Magnetic moments of V2SbO6 (P42nm)

The starting structure is that of FeVSbO6 (P42nm), with Fe replaced by V.

Method
VASP relaxed the atoms and the lattice in PBE+U, with PBE PAW potentials (O, V_pv, Sb), a 520 eV cutoff, Gaussian smearing of 0.05 eV, U = 3.25 eV on V d and 5×5×3 k-points along the computed cell's own vectors. r2SCAN was run once at that geometry, with no U, from the same starting spins. The spins are collinear and spin–orbit coupling is left out, so no moment has an orbital part. An atom's moment is the part within a sphere round it, so the atoms' moments needn't add up to the cell's. In a test, such moments on V to Ni lay typically 0.2 to 0.4 μB from measured ordered moments. In a test, a search of spin orders like the one below ended with antiparallel spins for three in four known antiferromagnets, and with parallel ones for seven in eight ferromagnets.

Computing times, on virtual CPUs of a shared Intel Xeon server
Method | k-points | Work | Runs | Total CPU time
PBE+U (VASP) | 5×5×3 | 1 cell of 18 atoms, relaxed | 5 | 40 min
r2SCAN (VASP) | 5×5×3 | 1 cell of 18 atoms, fixed geometry | 1 | 12 min
A total includes any relaxation, mostly from another method's geometry, and further runs for band edges, spin states, other properties or references, whose cells and meshes can differ.

The relaxed crystal lies within 0.1 Å of the higher symmetry P42/mnm. In a test of crystals so near a higher symmetry, about one in twenty had stopped over 1 meV per atom short of its minimum. The PBE+U formation energy is against the pure elements, each relaxed by the same method but with no U on V. It includes the fitted corrections of Wang et al. (2021) that the Materials Project uses: −0.687 eV for each O and −1.700 eV for each V. In a test on known compounds, such values lay typically 0.05 eV per atom from measured enthalpies, and over 0.18 in one case of ten. It doesn't show whether the crystal is stable against other compounds.

Structure
The crystal is tetragonal (P42nm). Its 18-atom cell in extended XYZ format, in Å:
18
Lattice="4.6252 0 0 0 4.6252 0 0 0 9.3366" pbc="T T T"
O 3.204 1.421 1.536
O 1.421 3.204 1.536
O 3.733 3.733 6.204
O 0.892 0.892 6.204
O 3.249 1.376 4.647
O 1.376 3.249 4.647
O 3.689 3.689 9.316
O 0.937 0.937 9.316
O 3.207 1.418 7.82
O 1.418 3.207 7.82
O 3.73 3.73 3.152
O 0.895 0.895 3.152
V 2.313 2.313 9.336
V 0 0 4.667
V 0 0 1.56
V 2.313 2.313 6.228
Sb 0 0 7.783
Sb 2.313 2.313 3.114

Spin moments in μB, in the same order of atoms:
PBE+U: −0.03 −0.03 −0.03 −0.03 −0.04 −0.04 −0.04 −0.04 −0.01 −0.01 −0.01 −0.01 1.11 1.11 1.87 1.87 0.04 0.04
r2SCAN: −0.04 −0.04 −0.04 −0.04 −0.05 −0.05 −0.05 −0.05 −0.02 −0.02 −0.02 −0.02 1.24 1.24 1.72 1.72 0.05 0.05

Results
Net spin moment of the 18-atom cell: PBE+U gives 6.00 μB, r2SCAN gives 6.01 μB
Formation energy: PBE+U gives −2.319 eV/atom
Volume: PBE+U gives 11.10 Å³ per atom

In PBE+U the state given has parallel spins, and a gap at the computed k-points. Its spins started with sizes of 3 μB on V. The crystal was first relaxed from a start with parallel spins, and two other patterns of signs were then tried at that geometry. The first state is the one given. The nearest other had antiparallel spins that cancel, and lay 10 meV per atom of V above it. So small a difference leaves the true order open. The relaxation kept the symmetry of the atoms and their starting spins. Any distortions of under 0.02 Å were then averaged out.